Computed properties of Cd4Hg3S6Se (R3m)

Cd4Hg3S6Se was derived from Cd4Zn3S6Se (R3m; itself made from CdS by substitution) by replacing Zn by Hg.

We optimised the atoms and lattice with plane-wave HSE06 in VASP, keeping the symmetry. For comparison we relaxed it with r2SCAN (VASP).

Computing times, on virtual CPUs of a shared Intel Xeon server
Method | k-points | One run
HSE06 (VASP) | 3×3×3 | 10 min on 16 CPUs
r2SCAN (VASP) | 7×7×7 | 7 min on 16 CPUs
OFR2 (VASP) | 7×7×7 | 4.1 min on 8 CPUs
One run is the wall time to compute the 14-atom cell from scratch, at fixed geometry with those k-points, plus any analysis of its bands, orbitals and charges, which differs between methods. Semilocal runs correct the energies, forces and stresses of HSE06 (VASP) for a coarse k-mesh, and a single run's time leaves them out.

Spin-orbit coupling is left out of the properties listed below, though the crystal holds Hg. The formation energy's elemental references include the S8 molecule. The HSE06 k-mesh is coarse, which can put its gap about 0.1 eV off.

The crystal is trigonal (R3m). Its primitive cell in extended XYZ format, in Å:
14
Lattice="-2.1011 3.6392 0 2.1011 3.6392 0 -2.1011 -1.2131 -24.0194" pbc="T T T"
S -2.101 3.639 -2.569
S 0 2.426 -5.949
S 0 4.852 -9.325
S 0 2.426 -16.381
S -2.101 1.213 -19.797
S -2.101 3.639 -23.215
Hg -2.101 3.639 -10.174
Hg -2.101 1.213 -17.229
Hg -2.101 3.639 -20.646
Se -2.101 3.639 -12.841
Cd -2.101 3.639 -0.012
Cd 0 2.426 -3.394
Cd 0 4.852 -6.769
Cd 0 2.426 -13.83

Property | Method and value
Band gap (eV) | HSE06 gives 0.96, r2SCAN gives 0.37
Formation energy (eV/atom) | HSE06 gives −0.519, r2SCAN gives −0.530
Volume per atom (Å³) | HSE06 gives 26.24, r2SCAN gives 26.23

In HSE06 the valence edge is mainly Se p and S p; the conduction edge is mainly Hg s and S s. PBEsol in the program VASP disagrees on the band gap, giving 0.00 eV. OFR2 typically makes a semiconductor's gap 1.0 eV too narrow. OFR2 in the program VASP disagrees on the band gap, giving 0.10 eV.

At 0 K, the machine-learned potential PET-OMat-S+D3(BJ) finds no imaginary vibration in a supercell of 56 atoms.